Relaxed structures: SnWS3Se

In SnWS3Se, a fraction x of the W atoms was replaced by Re. Every composition used one cell of 12 atoms with 2 of these sites, and the atoms and the lattice relaxed.

SnWS3Se (C2/m), relaxed in r2SCAN+D3(BJ) (VASP):
{"group": "C2/m", "cell": {"a": 24.851, "b": 3.395, "c": 6.346, "beta": 103.91}, "sites": [["S", "4i", 0.0653, 0, 0.4359], ["S", "4i", 0.1878, 0.5, 0.9856], ["S", "4i", 0.1938, 0, 0.5679], ["Se", "4i", 0.0581, 0.5, 0.871], ["Sn", "4i", 0.1315, 0.5, 0.3044], ["W", "4i", 0.1262, 0, 0.7851]]}

SnWS3Se (C2/m), relaxed in rev-vdW-DF2 (VASP):
{"group": "C2/m", "cell": {"a": 24.458, "b": 3.403, "c": 6.464, "beta": 104.09}, "sites": [["S", "4i", 0.0636, 0, 0.4393], ["S", "4i", 0.1885, 0.5, 0.9793], ["S", "4i", 0.196, 0, 0.577], ["Se", "4i", 0.0557, 0.5, 0.8678], ["Sn", "4i", 0.1328, 0.5, 0.3045], ["W", "4i", 0.1253, 0, 0.7808]]}

SnWS3Se (C2/m), relaxed in BEEF-vdW (VASP):
{"group": "C2/m", "cell": {"a": 26.793, "b": 3.449, "c": 6.559, "beta": 103.92}, "sites": [["S", "4i", 0.0682, 0, 0.458], ["S", "4i", 0.1871, 0.5, 0.9796], ["S", "4i", 0.1891, 0, 0.5621], ["Se", "4i", 0.0663, 0.5, 0.8727], ["Sn", "4i", 0.1256, 0.5, 0.3061], ["W", "4i", 0.1317, 0, 0.7875]]}

Sn2ReWS6Se2 (Cm), relaxed in rev-vdW-DF2 (VASP):
{"group": "Cm", "cell": {"a": 24.358, "b": 3.378, "c": 6.411, "beta": 104.18}, "sites": [["Re", "2a", 0.3735, 0.5, 0.215], ["S", "2a", 0.0636, 0, 0.437], ["S", "2a", 0.1885, 0.5, 0.985], ["S", "2a", 0.1964, 0, 0.5824], ["S", "2a", 0.3042, 0.5, 0.4232], ["S", "2a", 0.3124, 0, 0.0111], ["S", "2a", 0.4372, 0.5, 0.5591], ["Se", "2a", 0.0546, 0.5, 0.8726], ["Se", "2a", 0.4425, 0, 0.1298], ["Sn", "2a", 0.134, 0.5, 0.308], ["Sn", "2a", 0.3689, 0, 0.693], ["W", "2a", 0.1241, 0, 0.7838]]}

Sn2ReWS6Se2 (Cm), relaxed in BEEF-vdW (VASP):
{"group": "Cm", "cell": {"a": 26.473, "b": 3.411, "c": 6.462, "beta": 103.4}, "sites": [["Re", "2a", 0.372, 0.5, 0.2121], ["S", "2a", 0.0686, 0, 0.4477], ["S", "2a", 0.1847, 0.5, 0.9855], ["S", "2a", 0.1906, 0, 0.5751], ["S", "2a", 0.3099, 0.5, 0.4298], ["S", "2a", 0.3165, 0, 0.013], ["S", "2a", 0.4319, 0.5, 0.5496], ["Se", "2a", 0.0618, 0.5, 0.8768], ["Se", "2a", 0.4356, 0, 0.1223], ["Sn", "2a", 0.1317, 0.5, 0.3104], ["Sn", "2a", 0.3703, 0, 0.6902], ["W", "2a", 0.1265, 0, 0.7874]]}

SnReS3Se (C2/m), relaxed in BEEF-vdW (VASP):
{"group": "C2/m", "cell": {"a": 26.568, "b": 3.382, "c": 6.404, "beta": 103.62}, "sites": [["Re", "4i", 0.1282, 0, 0.7891], ["S", "4i", 0.0688, 0, 0.4462], ["S", "4i", 0.184, 0.5, 0.9923], ["S", "4i", 0.1906, 0, 0.5715], ["Se", "4i", 0.0649, 0.5, 0.88], ["Sn", "4i", 0.1307, 0.5, 0.3096]]}
